Relaxed structures: SrMg5Te6

In SrMg5Te6, a fraction x of the Te atoms was replaced by Se. Every composition used one cell of 12 atoms with 6 of these sites, and the atoms and the lattice relaxed.

SrMg5Te6 (C2/m), relaxed in HSE06 (VASP):
{"group": "C2/m", "cell": {"a": 7.428, "b": 12.888, "c": 7.42, "beta": 109.46}, "sites": [["Mg", "2d", 0, 0.5, 0.5], ["Mg", "4g", 0, 0.33, 0], ["Mg", "4h", 0, 0.1633, 0.5], ["Sr", "2a", 0, 0, 0], ["Te", "4i", 0.236, 0.5, 0.2663], ["Te", "8j", 0.2337, 0.3226, 0.7416]]}

SrMg5Te5Se (Cm), relaxed in PBEsol (VASP):
{"group": "Cm", "cell": {"a": 7.288, "b": 12.671, "c": 7.276, "beta": 109.05}, "sites": [["Mg", "2a", 0.0166, 0.5, 0.4943], ["Mg", "4b", 0.0072, 0.3375, 0.0068], ["Mg", "4b", 0.4889, 0.3447, 0.4962], ["Se", "2a", 0.2383, 0.5, 0.2643], ["Sr", "2a", 0.49, 0.5, 0.0054], ["Te", "2a", 0.2655, 0, 0.7349], ["Te", "4b", 0.2328, 0.3215, 0.7384], ["Te", "4b", 0.2659, 0.1775, 0.2592]]}

SrMg5Te5Se (Cm), relaxed in r2SCAN (VASP):
{"group": "Cm", "cell": {"a": 7.348, "b": 12.775, "c": 7.331, "beta": 109.02}, "sites": [["Mg", "2a", 0.0166, 0.5, 0.4938], ["Mg", "4b", 0.0069, 0.3374, 0.0062], ["Mg", "4b", 0.4887, 0.343, 0.4976], ["Se", "2a", 0.2394, 0.5, 0.2668], ["Sr", "2a", 0.4909, 0.5, 0.0076], ["Te", "2a", 0.2632, 0, 0.7327], ["Te", "4b", 0.2323, 0.3227, 0.7388], ["Te", "4b", 0.2671, 0.1781, 0.2569]]}

SrMg5Te2Se4 (C2), relaxed in PBEsol (VASP):
{"group": "C2", "cell": {"a": 7.025, "b": 12.204, "c": 7.016, "beta": 109.23}, "sites": [["Mg", "2a", 0, 0.3431, 0], ["Mg", "2a", 0, 0.6657, 0], ["Mg", "2b", 0, 0.166, 0.5], ["Mg", "2b", 0, 0.4829, 0.5], ["Mg", "2b", 0, 0.8511, 0.5], ["Se", "4c", 0.2324, 0.3224, 0.7393], ["Se", "4c", 0.2365, 0.5012, 0.2652], ["Sr", "2a", 0, 0.9883, 0], ["Te", "4c", 0.2342, 0.6779, 0.7401]]}

SrMg5Te2Se4 (C2), relaxed in r2SCAN (VASP):
{"group": "C2", "cell": {"a": 7.07, "b": 12.291, "c": 7.056, "beta": 109.15}, "sites": [["Mg", "2a", 0, 0.3428, 0], ["Mg", "2a", 0, 0.6645, 0], ["Mg", "2b", 0, 0.1684, 0.5], ["Mg", "2b", 0, 0.482, 0.5], ["Mg", "2b", 0, 0.8499, 0.5], ["Se", "4c", 0.2313, 0.3232, 0.7393], ["Se", "4c", 0.2371, 0.5006, 0.2666], ["Sr", "2a", 0, 0.9885, 0], ["Te", "4c", 0.2341, 0.6782, 0.7415]]}

SrMg5TeSe5 (P1), relaxed in PBEsol (VASP):
12
Lattice="3.4748 -6.0304 0.0297 3.4592 6.0214 -0.0105 -2.2946 -0.0188 6.5286" pbc="T T T"
Sr 0.054 -0.063 0.045
Mg 3.38 2.017 0.044
Mg 3.525 -1.985 0.07
Se 1.265 -2.163 1.716
Se 4.475 -0.006 1.722
Se 1.235 2.148 1.672
Mg 2.233 4.129 3.217
Mg 2.432 -4.044 3.262
Mg 2.302 -0.153 3.276
Se 0.124 0.007 4.767
Te 3.382 2.119 4.824
Se 3.405 -2.141 4.869

SrMg5TeSe5 (P1), relaxed in r2SCAN (VASP):
12
Lattice="3.4966 -6.0789 0.0431 3.4744 6.0661 -0.0164 -2.2998 -0.028 6.5641" pbc="T T T"
Sr 0.057 -0.058 0.046
Mg 3.553 -2.021 0.092
Mg 3.403 2.026 0.056
Se 1.28 -2.178 1.727
Se 4.49 -0.022 1.736
Se 1.243 2.183 1.661
Mg 2.244 4.144 3.233
Mg 2.452 -4.061 3.29
Mg 2.33 -0.191 3.322
Se 0.119 0.013 4.762
Se 3.425 -2.162 4.905
Te 3.396 2.128 4.857

SrMg5Se6 (C2/m), relaxed in PBEsol (VASP):
{"group": "C2/m", "cell": {"a": 6.846, "b": 11.872, "c": 6.837, "beta": 109.49}, "sites": [["Mg", "2d", 0, 0.5, 0.5], ["Mg", "4g", 0, 0.331, 0], ["Mg", "4h", 0, 0.1644, 0.5], ["Se", "4i", 0.2355, 0.5, 0.2658], ["Se", "8j", 0.2346, 0.3226, 0.7411], ["Sr", "2a", 0, 0, 0]]}

SrMg5Se6 (C2/m), relaxed in r2SCAN (VASP):
{"group": "C2/m", "cell": {"a": 6.881, "b": 11.937, "c": 6.869, "beta": 109.47}, "sites": [["Mg", "2d", 0, 0.5, 0.5], ["Mg", "4g", 0, 0.3309, 0], ["Mg", "4h", 0, 0.1656, 0.5], ["Se", "4i", 0.2359, 0.5, 0.2675], ["Se", "8j", 0.2342, 0.3223, 0.7419], ["Sr", "2a", 0, 0, 0]]}
